Cubic Co2AlGa3 from first principles

This crystal was modelled from PdAl2 (Fm-3m) by replacing Pd by Co, then replacing 75% of the Al by Ga in an ordered pattern.

Method
We optimised the atoms and lattice with plane-wave r2SCAN in VASP, keeping the symmetry. We then ran the hybrid HSE06 (VASP) on the result. For comparison we relaxed it with PBEsol (VASP) and the machine-learned potential PET-OMat-S.

Computing times, on virtual CPUs of a shared Intel Xeon server
Method | k-points | One run
r2SCAN (VASP) | 6×6×6 | not given
r2SCAN (GPAW) | 6×6×6 | 3 min on 4 CPUs
PBEsol (VASP) | 6×6×6 | not given
SCAN (VASP) | 6×6×6 | not given
HSE06 (VASP) | 6×6×6 | not given
PET-OMat-S | n/a | under 1 s on 1 CPU
PBEsol+DMFT (w2dynamics) | 8×8×8 | not given
One run is the wall time to compute the 12-atom cell from scratch, at fixed geometry with those k-points, plus any analysis of its bands, orbitals and charges, which differs between methods. HSE06 (VASP) takes its exact exchange from every second k-point along each axis. DMFT's k-points and times are for primitive cells, which can have fewer atoms, and one run covers its bands and all the iterations of its loop.

The properties listed below are for a state with no moment on Co. HSE06 tends to make a metal's bands too wide and its moments too large, so a GGA is often nearer to measurement. The density of states is a broadened average over interpolated bands, and can be 20% or more from the value at the Fermi level itself. The k-mesh alone can make changes of about 3% in the density of states, so its trend here is hardly resolved.

Structure
Cubic, Pn-3m (No. 224, origin choice 1), with a = 5.599 Å
Ga 6d (0, 0, 1/2)
Al 2a (0, 0, 0)
Co 4c (1/4, 1/4, 3/4)

Properties
Property | r2SCAN | HSE06 | PBEsol | PET-OMat-S
Formation energy (eV/atom) | −0.133 | n/a | −0.225 | −0.197
Volume per atom (Å³) | 14.62 | n/a | 14.54 | 15.16
Bulk modulus (GPa) | n/a | n/a | n/a | 113
Density of states within 0.4 eV of E_F (states/eV per atom) | 0.60 | 0.43 | 0.61 | n/a

It has no band gap in r2SCAN, and the states at the Fermi level are mainly Co d. It has none in HSE06 either. Dynamical mean-field theory (PBEsol+DMFT in w2dynamics; U = 7.3 eV and J = 0.88 eV on Co d) describes the paramagnet at 600 K. Such results depend on U and J. The paramagnet is a Fermi liquid. It has a mass enhancement of 1.3 and no large unscreened d moment.

Stability
At 0 K, PET-OMat-S finds no imaginary vibration at the zone centre. Its r2SCAN energy of mixing from CoAl2 and CoGa2 in the Fm-3m structure is −6 meV/atom.